Computed properties of CuAgCdGeSe2Te2 (P1)

CuAgCdGeSe2Te2 was modelled from Ag2CdGeSe2Te2 (C2) by replacing 50% of the Ag by Cu in an ordered pattern.

We optimised the atoms and lattice with plane-wave r2SCAN in VASP. We then ran the hybrid HSE06 (VASP) on the result. For comparison we relaxed it with PBEsol (VASP).

Computing times, on virtual CPUs of a shared Intel Xeon server
Method | k-points | One run
r2SCAN (VASP) | 5×5×4 | not given
r2SCAN (GPAW) | 5×5×4 | 5 min on 6 CPUs
PBEsol (VASP) | 5×5×4 | not given
SCAN+rVV10 (VASP) | 5×5×4 | not given
r2SCAN0 (VASP) | 3×3×2 | not given
HSE06 (VASP) | 3×3×2 | not given
One run is the wall time to compute the 8-atom cell from scratch, at fixed geometry with those k-points, plus any analysis of its bands, orbitals and charges, which differs between methods.

Spin-orbit coupling is left out of the properties listed below, though the crystal holds Te.

The crystal is triclinic (P1). Its primitive cell in JSON:
{"lattice_angstrom": [[-0.0009, 6.0876, -0.0021], [6.1071, 0.0001, -0.0118], [-2.9986, -2.942, -5.889]], "species": ["Ge", "Se", "Se", "Cu", "Ag", "Cd", "Te", "Te"], "fractional": [[0.5001, 0.9742, 0.0003], [0.6254, 0.6543, 0.7516], [0.4026, 0.8703, 0.2503], [0.7235, 0.7543, 0.5003], [0.2789, 0.2571, 0.4995], [0.0011, 0.5039, 0.9998], [0.1227, 0.0768, 0.7289], [0.8458, 0.3719, 0.2692]]}

Property | r2SCAN | HSE06 | PBEsol
Band gap (eV) | 0.14 | 0.69 | 0.02
Formation energy (eV/atom) | −0.299 | n/a | −0.198
Volume per atom (Å³) | 27.40 | n/a | 26.72

The r2SCAN gap is so narrow that the bands may be crossed or inverted. r2SCAN0 typically makes a semiconductor's gap 0.7 eV too wide. The hybrid r2SCAN0 in the program VASP disagrees on the band gap, giving 1.46 eV.

At 0 K, the machine-learned potential PET-MAD-S 1.6 finds no imaginary vibration in a supercell of 64 atoms.